Relaxed structures: AuCuFe2O4

Biaxial strain was applied to AuCuFe2O4 in the (0001) plane. Positive strain is tensile. Indices refer to the conventional cell of the ordered crystal (P-6m2). The atoms and the rest of the lattice relaxed, so that the only stress is the imposed one.

AuCuFe2O4 (P-6m2), spin-polarized, unstable to distortion according to a learned potential, relaxed in SCAN+rVV10 (VASP):
{"group": "P-6m2", "cell": {"a": 3.007, "c": 11.86}, "sites": [["Au", "1e", "2/3", "1/3", 0], ["Cu", "1b", 0, 0, 0.5], ["Fe", "2h", "1/3", "2/3", 0.26], ["O", "2g", 0, 0, 0.3468], ["O", "2i", "2/3", "1/3", 0.171]]}

AuCuFe2O4 (P-6m2), -2.4% biaxial strain in the (0001) plane, spin-polarized, relaxed in r2SCAN (VASP):
{"group": "P-6m2", "cell": {"a": 2.959, "c": 12.071}, "sites": [["Au", "1e", "2/3", "1/3", 0], ["Cu", "1b", 0, 0, 0.5], ["Fe", "2h", "1/3", "2/3", 0.2597], ["O", "2g", 0, 0, 0.3484], ["O", "2i", "2/3", "1/3", 0.1707]]}

AuCuFe2O4 (P-6m2), -2.4% biaxial strain in the (0001) plane, spin-polarized, relaxed in PBEsol (VASP) (doubtful):
{"group": "P-6m2", "cell": {"a": 2.743, "c": 12.4}, "sites": [["Au", "1e", "2/3", "1/3", 0], ["Cu", "1b", 0, 0, 0.5], ["Fe", "2h", "1/3", "2/3", 0.2646], ["O", "2g", 0, 0, 0.3509], ["O", "2i", "2/3", "1/3", 0.1825]]}

AuCuFe2O4 (P-6m2), -2.4% biaxial strain in the (0001) plane, spin-polarized, relaxed in SCAN+rVV10 (VASP):
{"group": "P-6m2", "cell": {"a": 2.935, "c": 12.014}, "sites": [["Au", "1e", "2/3", "1/3", 0], ["Cu", "1b", 0, 0, 0.5], ["Fe", "2h", "1/3", "2/3", 0.2598], ["O", "2g", 0, 0, 0.3483], ["O", "2i", "2/3", "1/3", 0.1689]]}

AuCuFe2O4 (P-6m2), -1.2% biaxial strain in the (0001) plane, spin-polarized, relaxed in r2SCAN (VASP):
{"group": "P-6m2", "cell": {"a": 2.995, "c": 11.996}, "sites": [["Au", "1e", "2/3", "1/3", 0], ["Cu", "1b", 0, 0, 0.5], ["Fe", "2h", "1/3", "2/3", 0.2597], ["O", "2g", 0, 0, 0.3476], ["O", "2i", "2/3", "1/3", 0.1716]]}

AuCuFe2O4 (P-6m2), -1.2% biaxial strain in the (0001) plane, spin-polarized, relaxed in PBEsol (VASP) (doubtful):
{"group": "P-6m2", "cell": {"a": 2.777, "c": 12.197}, "sites": [["Au", "1e", "2/3", "1/3", 0], ["Cu", "1b", 0, 0, 0.5], ["Fe", "2h", "1/3", "2/3", 0.2627], ["O", "2g", 0, 0, 0.3486], ["O", "2i", "2/3", "1/3", 0.1801]]}

AuCuFe2O4 (P-6m2), -1.2% biaxial strain in the (0001) plane, spin-polarized, relaxed in SCAN+rVV10 (VASP):
{"group": "P-6m2", "cell": {"a": 2.971, "c": 11.937}, "sites": [["Au", "1e", "2/3", "1/3", 0], ["Cu", "1b", 0, 0, 0.5], ["Fe", "2h", "1/3", "2/3", 0.2601], ["O", "2g", 0, 0, 0.3476], ["O", "2i", "2/3", "1/3", 0.1701]]}

AuCuFe2O4 (P-6m2), +1.2% biaxial strain in the (0001) plane, spin-polarized, relaxed in r2SCAN (VASP):
{"group": "P-6m2", "cell": {"a": 3.068, "c": 11.845}, "sites": [["Au", "1e", "2/3", "1/3", 0], ["Cu", "1b", 0, 0, 0.5], ["Fe", "2h", "1/3", "2/3", 0.2595], ["O", "2g", 0, 0, 0.346], ["O", "2i", "2/3", "1/3", 0.1732]]}

AuCuFe2O4 (P-6m2), +1.2% biaxial strain in the (0001) plane, spin-polarized, relaxed in PBEsol (VASP) (doubtful):
{"group": "P-6m2", "cell": {"a": 2.844, "c": 11.918}, "sites": [["Au", "1e", "2/3", "1/3", 0], ["Cu", "1b", 0, 0, 0.5], ["Fe", "2h", "1/3", "2/3", 0.2612], ["O", "2g", 0, 0, 0.3456], ["O", "2i", "2/3", "1/3", 0.1794]]}

AuCuFe2O4 (P-6m2), +1.2% biaxial strain in the (0001) plane, spin-polarized, relaxed in SCAN+rVV10 (VASP):
{"group": "P-6m2", "cell": {"a": 3.043, "c": 11.791}, "sites": [["Au", "1e", "2/3", "1/3", 0], ["Cu", "1b", 0, 0, 0.5], ["Fe", "2h", "1/3", "2/3", 0.2597], ["O", "2g", 0, 0, 0.3459], ["O", "2i", "2/3", "1/3", 0.1719]]}

AuCuFe2O4 (P-6m2), +2.4% biaxial strain in the (0001) plane, spin-polarized, relaxed in r2SCAN (VASP):
{"group": "P-6m2", "cell": {"a": 3.104, "c": 11.77}, "sites": [["Au", "1e", "2/3", "1/3", 0], ["Cu", "1b", 0, 0, 0.5], ["Fe", "2h", "1/3", "2/3", 0.2594], ["O", "2g", 0, 0, 0.3451], ["O", "2i", "2/3", "1/3", 0.174]]}

AuCuFe2O4 (P-6m2), +2.4% biaxial strain in the (0001) plane, spin-polarized, relaxed in PBEsol (VASP) (doubtful):
{"group": "P-6m2", "cell": {"a": 2.878, "c": 11.799}, "sites": [["Au", "1e", "2/3", "1/3", 0], ["Cu", "1b", 0, 0, 0.5], ["Fe", "2h", "1/3", "2/3", 0.2608], ["O", "2g", 0, 0, 0.3444], ["O", "2i", "2/3", "1/3", 0.1795]]}

AuCuFe2O4 (P-6m2), +2.4% biaxial strain in the (0001) plane, spin-polarized, relaxed in SCAN+rVV10 (VASP):
{"group": "P-6m2", "cell": {"a": 3.079, "c": 11.717}, "sites": [["Au", "1e", "2/3", "1/3", 0], ["Cu", "1b", 0, 0, 0.5], ["Fe", "2h", "1/3", "2/3", 0.2596], ["O", "2g", 0, 0, 0.3451], ["O", "2i", "2/3", "1/3", 0.1728]]}

AuCuFe2O4 (P-6m2), +2.4% biaxial strain in the (0001) plane, other dimensions held, spin-polarized, relaxed in r2SCAN (VASP):
{"group": "P-6m2", "cell": {"a": 3.104, "c": 11.921}, "sites": [["Au", "1e", "2/3", "1/3", 0], ["Cu", "1b", 0, 0, 0.5], ["Fe", "2h", "1/3", "2/3", 0.2595], ["O", "2g", 0, 0, 0.3457], ["O", "2i", "2/3", "1/3", 0.1737]]}

AuCuFe2O4 (P-6m2), +2.4% biaxial strain in the (0001) plane, other dimensions held, spin-polarized, relaxed in PBEsol (VASP) (doubtful):
{"group": "P-6m2", "cell": {"a": 2.878, "c": 12.054}, "sites": [["Au", "1e", "2/3", "1/3", 0], ["Cu", "1b", 0, 0, 0.5], ["Fe", "2h", "1/3", "2/3", 0.2623], ["O", "2g", 0, 0, 0.346], ["O", "2i", "2/3", "1/3", 0.1824]]}

AuCuFe2O4 (P-6m2), +2.4% biaxial strain in the (0001) plane, other dimensions held, spin-polarized, relaxed in SCAN+rVV10 (VASP):
{"group": "P-6m2", "cell": {"a": 3.079, "c": 11.86}, "sites": [["Au", "1e", "2/3", "1/3", 0], ["Cu", "1b", 0, 0, 0.5], ["Fe", "2h", "1/3", "2/3", 0.2593], ["O", "2g", 0, 0, 0.3455], ["O", "2i", "2/3", "1/3", 0.1723]]}
